Relaxed structures: Al6As5P

Films of Al6As5P with (10-10) faces were cut to different thicknesses. Each has the bulk's composition, and bare surfaces. Indices refer to the conventional cell of the ordered crystal (P31m). On the hexagonal axes of the simpler crystal in which As and P aren't told apart, (10-10) is of the type {11-20}. The in-plane lattice was held at the bulk's, and all atoms relaxed.

The (10-10) surface of Al6As5P (P31m), 6.0 Å film, relaxed in PBE:
12
Lattice="6.9544 0 0 0 6.5969 0 0 0 17.0151" pbc="T T F"
As 5.662 0.855 6.292
As 1.321 4.159 6.287
Al 6.158 3.155 6.898
Al 0.825 6.452 6.942
Al 4.678 0.181 8.508
P 2.319 0.91 8.508
Al 2.204 3.373 8.508
As 4.595 4.226 8.508
Al 6.158 3.155 10.117
Al 0.825 6.452 10.073
As 5.662 0.855 10.723
As 1.321 4.159 10.729

The (10-10) surface of Al6As5P (P31m), 12.0 Å film, relaxed in PBE:
24
Lattice="6.9544 0 0 0 6.5969 0 0 0 23.0378" pbc="T T F"
As 5.697 0.813 6.317
As 1.291 4.123 6.281
Al 6.185 3.086 6.996
Al 0.802 6.372 7.061
Al 4.617 0.092 8.426
Al 2.268 3.293 8.401
P 2.33 0.87 8.51
As 4.592 4.18 8.501
Al 1.204 0.078 10.49
As 5.795 0.879 10.489
Al 5.777 3.371 10.539
As 1.167 4.177 10.459
Al 4.681 0.078 12.547
As 2.318 0.879 12.549
Al 2.3 3.371 12.499
As 4.644 4.177 12.579
P 5.807 0.87 14.528
As 1.115 4.18 14.537
Al 1.14 0.092 14.612
Al 5.745 3.293 14.637
Al 2.708 3.086 16.042
Al 4.279 6.372 15.977
As 2.22 0.813 16.721
As 4.768 4.123 16.757

The (10-10) surface of Al6As5P (P31m), 18.1 Å film, relaxed in PBE:
36
Lattice="6.9544 0 0 0 6.5969 0 0 0 29.0605" pbc="T T F"
As 5.698 0.794 6.322
As 1.296 4.106 6.282
Al 6.188 3.07 6.989
Al 0.804 6.354 7.061
Al 4.621 0.077 8.435
Al 2.269 3.276 8.405
P 2.331 0.853 8.512
As 4.594 4.163 8.491
Al 1.197 0.058 10.486
As 5.79 0.857 10.506
Al 5.784 3.348 10.521
As 1.173 4.157 10.467
As 2.323 0.864 12.537
Al 2.307 3.348 12.509
As 4.638 4.164 12.545
Al 4.671 0.054 12.57
Al 1.092 0.048 14.53
P 5.793 0.856 14.53
Al 5.793 3.258 14.53
As 1.136 4.16 14.53
Al 4.671 0.054 16.49
As 2.323 0.864 16.524
As 4.638 4.164 16.515
Al 2.307 3.348 16.551
Al 5.784 3.348 18.54
Al 1.197 0.058 18.574
As 5.79 0.857 18.555
As 1.173 4.157 18.594
P 2.331 0.853 20.549
Al 4.621 0.077 20.626
As 4.594 4.163 20.57
Al 2.269 3.276 20.656
Al 0.804 6.354 22
Al 6.188 3.07 22.071
As 5.698 0.794 22.739
As 1.296 4.106 22.779
